Trigonal Ce2YLuO6 from first principles

This crystal was modelled from La2YLuO6 (P3m1; itself made from La2O3 by substitution) by replacing La by Ce.

How was it computed?
PBEsol: plane-wave DFT (VASP), gave the structure
SevenNet-l3i5: machine-learned potential, relaxed for itself

Computing times, on virtual CPUs of a shared server
Method | k-points | One run
PBEsol (VASP) | 8×8×2 | 5.1 min on 2 CPUs
SevenNet-l3i5 | n/a | under 1 s on 1 CPU
One run is the wall time to compute the 10-atom cell from scratch, at fixed geometry with those k-points, plus any analysis of its bands, orbitals and charges, which differs between methods.

PBEsol: The 4f electrons are frozen in the core as in Lu3+, so there are no 4f levels or moments. PBEsol (VASP): With the Lu_3 pseudopotential, Lu's bonds to O and F come out up to about 1% shorter than in all-electron runs with the same functional, and volumes up to 4% smaller. The spins were started parallel, and another order may lie lower.

Where are the atoms?
Trigonal, P3m1 (No. 156), with a = 3.697 Å, c = 11.680 Å
O 1b (1/3, 2/3, 0.1791), 1a (0, 0, 0.3272), 1c (2/3, 1/3, 0.9959), 1b (1/3, 2/3, 0.6875), 1a (0, 0, 0.8342), 1c (2/3, 1/3, 0.5009)
Y 1b (1/3, 2/3, 0.3705)
Ce 1a (0, 0, 0.1135), 1a (0, 0, 0.6206)
Lu 1b (1/3, 2/3, 0.8707)

Ce has 7 O at 2.27 to 2.55 Å; Y has 7 O at 2.19 to 2.62 Å; Lu has 7 O at 2.14 to 2.59 Å.

What does the calculation predict?
Property | Method and value
Band gap (eV) | PBEsol gives 0.04
Formation energy (eV/atom) | PBEsol gives −3.485, SevenNet-l3i5 gives −3.391
Spin moment per atom (μB) | PBEsol gives 0.20
Volume per atom (Å³) | PBEsol gives 13.83, SevenNet-l3i5 gives 14.45
Bulk modulus (GPa) | SevenNet-l3i5 gives 119

The PBEsol gap is so narrow that the bands may be crossed or inverted. PBE in the program GPAW has no result, as it didn't converge within the allowed steps.

What is known of its stability?
At 0 K, SevenNet-l3i5 finds no imaginary vibration in a supercell of 40 atoms.